Relaxed structures: B2Al5As4Bi3

Hydrostatic pressure was applied to B2Al5As4Bi3. The atoms and the lattice relaxed at each pressure.

B2Al5As4Bi3 (R3m), relaxed in SCAN+rVV10 (VASP):
{"group": "R3m", "cell": {"a": 4.023, "c": 70.371}, "sites": [["Al", "3a", 0, 0, 0.1449], ["Al", "3a", 0, 0, 0.284], ["Al", "3a", 0, 0, 0.5711], ["Al", "3a", 0, 0, 0.7103], ["Al", "3a", 0, 0, 0.858], ["As", "3a", 0, 0, 0.2492], ["As", "3a", 0, 0, 0.5362], ["As", "3a", 0, 0, 0.6757], ["As", "3a", 0, 0, 0.8231], ["B", "3a", 0, 0, 0.0015], ["B", "3a", 0, 0, 0.4281], ["Bi", "3a", 0, 0, 0.1056], ["Bi", "3a", 0, 0, 0.3945], ["Bi", "3a", 0, 0, 0.9677]]}

B2Al5As4Bi3 (R3m), at 1 GPa, relaxed in r2SCAN (VASP):
{"group": "R3m", "cell": {"a": 4.025, "c": 70.2}, "sites": [["Al", "3a", 0, 0, 0.1419], ["Al", "3a", 0, 0, 0.2897], ["Al", "3a", 0, 0, 0.4289], ["Al", "3a", 0, 0, 0.716], ["Al", "3a", 0, 0, 0.855], ["As", "3a", 0, 0, 0.1768], ["As", "3a", 0, 0, 0.3243], ["As", "3a", 0, 0, 0.4638], ["As", "3a", 0, 0, 0.7508], ["B", "3a", 0, 0, 0.5719], ["B", "3a", 0, 0, 0.9986], ["Bi", "3a", 0, 0, 0.0325], ["Bi", "3a", 0, 0, 0.6055], ["Bi", "3a", 0, 0, 0.8943]]}

B2Al5As4Bi3 (R3m), at 1 GPa, relaxed in PBEsol (VASP):
{"group": "R3m", "cell": {"a": 3.997, "c": 70.479}, "sites": [["Al", "3a", 0, 0, 0.1421], ["Al", "3a", 0, 0, 0.2899], ["Al", "3a", 0, 0, 0.4291], ["Al", "3a", 0, 0, 0.7163], ["Al", "3a", 0, 0, 0.8553], ["As", "3a", 0, 0, 0.1769], ["As", "3a", 0, 0, 0.3245], ["As", "3a", 0, 0, 0.4638], ["As", "3a", 0, 0, 0.7508], ["B", "3a", 0, 0, 0.5718], ["B", "3a", 0, 0, 0.9982], ["Bi", "3a", 0, 0, 0.0318], ["Bi", "3a", 0, 0, 0.6051], ["Bi", "3a", 0, 0, 0.8944]]}

B2Al5As4Bi3 (R3m), at 1 GPa, relaxed in SCAN+rVV10 (VASP):
{"group": "R3m", "cell": {"a": 4.002, "c": 70.102}, "sites": [["Al", "3a", 0, 0, 0.1449], ["Al", "3a", 0, 0, 0.2839], ["Al", "3a", 0, 0, 0.5711], ["Al", "3a", 0, 0, 0.7102], ["Al", "3a", 0, 0, 0.858], ["As", "3a", 0, 0, 0.2492], ["As", "3a", 0, 0, 0.5362], ["As", "3a", 0, 0, 0.6756], ["As", "3a", 0, 0, 0.8231], ["B", "3a", 0, 0, 0.0016], ["B", "3a", 0, 0, 0.4281], ["Bi", "3a", 0, 0, 0.1057], ["Bi", "3a", 0, 0, 0.3946], ["Bi", "3a", 0, 0, 0.9678]]}

B2Al5As4Bi3 (R3m), at 2 GPa, relaxed in r2SCAN (VASP):
{"group": "R3m", "cell": {"a": 4.004, "c": 69.937}, "sites": [["Al", "3a", 0, 0, 0.1419], ["Al", "3a", 0, 0, 0.2897], ["Al", "3a", 0, 0, 0.4289], ["Al", "3a", 0, 0, 0.7161], ["Al", "3a", 0, 0, 0.855], ["As", "3a", 0, 0, 0.1768], ["As", "3a", 0, 0, 0.3244], ["As", "3a", 0, 0, 0.4638], ["As", "3a", 0, 0, 0.7508], ["B", "3a", 0, 0, 0.5719], ["B", "3a", 0, 0, 0.9986], ["Bi", "3a", 0, 0, 0.0324], ["Bi", "3a", 0, 0, 0.6055], ["Bi", "3a", 0, 0, 0.8943]]}

B2Al5As4Bi3 (R3m), at 2 GPa, relaxed in PBEsol (VASP):
{"group": "R3m", "cell": {"a": 3.974, "c": 70.244}, "sites": [["Al", "3a", 0, 0, 0.1447], ["Al", "3a", 0, 0, 0.2837], ["Al", "3a", 0, 0, 0.5708], ["Al", "3a", 0, 0, 0.7101], ["Al", "3a", 0, 0, 0.8578], ["As", "3a", 0, 0, 0.2491], ["As", "3a", 0, 0, 0.5361], ["As", "3a", 0, 0, 0.6755], ["As", "3a", 0, 0, 0.8231], ["B", "3a", 0, 0, 0.0019], ["B", "3a", 0, 0, 0.4282], ["Bi", "3a", 0, 0, 0.1057], ["Bi", "3a", 0, 0, 0.395], ["Bi", "3a", 0, 0, 0.9682]]}

B2Al5As4Bi3 (R3m), at 2 GPa, relaxed in SCAN+rVV10 (VASP):
{"group": "R3m", "cell": {"a": 3.982, "c": 69.857}, "sites": [["Al", "3a", 0, 0, 0.1448], ["Al", "3a", 0, 0, 0.2839], ["Al", "3a", 0, 0, 0.571], ["Al", "3a", 0, 0, 0.7102], ["Al", "3a", 0, 0, 0.858], ["As", "3a", 0, 0, 0.2492], ["As", "3a", 0, 0, 0.5362], ["As", "3a", 0, 0, 0.6756], ["As", "3a", 0, 0, 0.8231], ["B", "3a", 0, 0, 0.0016], ["B", "3a", 0, 0, 0.4282], ["Bi", "3a", 0, 0, 0.1057], ["Bi", "3a", 0, 0, 0.3947], ["Bi", "3a", 0, 0, 0.9678]]}

B2Al5As4Bi3 (R3m), at 4 GPa, relaxed in r2SCAN (VASP):
{"group": "R3m", "cell": {"a": 3.966, "c": 69.473}, "sites": [["Al", "3a", 0, 0, 0.142], ["Al", "3a", 0, 0, 0.2898], ["Al", "3a", 0, 0, 0.429], ["Al", "3a", 0, 0, 0.7162], ["Al", "3a", 0, 0, 0.8551], ["As", "3a", 0, 0, 0.1769], ["As", "3a", 0, 0, 0.3244], ["As", "3a", 0, 0, 0.4638], ["As", "3a", 0, 0, 0.7509], ["B", "3a", 0, 0, 0.5718], ["B", "3a", 0, 0, 0.9984], ["Bi", "3a", 0, 0, 0.0323], ["Bi", "3a", 0, 0, 0.6054], ["Bi", "3a", 0, 0, 0.8942]]}

B2Al5As4Bi3 (R3m), at 4 GPa, relaxed in PBEsol (VASP):
{"group": "R3m", "cell": {"a": 3.931, "c": 69.847}, "sites": [["Al", "3a", 0, 0, 0.1423], ["Al", "3a", 0, 0, 0.29], ["Al", "3a", 0, 0, 0.4293], ["Al", "3a", 0, 0, 0.7165], ["Al", "3a", 0, 0, 0.8554], ["As", "3a", 0, 0, 0.1769], ["As", "3a", 0, 0, 0.3245], ["As", "3a", 0, 0, 0.4639], ["As", "3a", 0, 0, 0.7509], ["B", "3a", 0, 0, 0.5717], ["B", "3a", 0, 0, 0.9979], ["Bi", "3a", 0, 0, 0.0316], ["Bi", "3a", 0, 0, 0.6049], ["Bi", "3a", 0, 0, 0.8942]]}

B2Al5As4Bi3 (R3m), at 4 GPa, relaxed in SCAN+rVV10 (VASP):
{"group": "R3m", "cell": {"a": 3.944, "c": 69.415}, "sites": [["Al", "3a", 0, 0, 0.1421], ["Al", "3a", 0, 0, 0.2898], ["Al", "3a", 0, 0, 0.429], ["Al", "3a", 0, 0, 0.7162], ["Al", "3a", 0, 0, 0.8552], ["As", "3a", 0, 0, 0.1769], ["As", "3a", 0, 0, 0.3244], ["As", "3a", 0, 0, 0.4638], ["As", "3a", 0, 0, 0.7508], ["B", "3a", 0, 0, 0.5718], ["B", "3a", 0, 0, 0.9983], ["Bi", "3a", 0, 0, 0.0321], ["Bi", "3a", 0, 0, 0.6053], ["Bi", "3a", 0, 0, 0.8942]]}
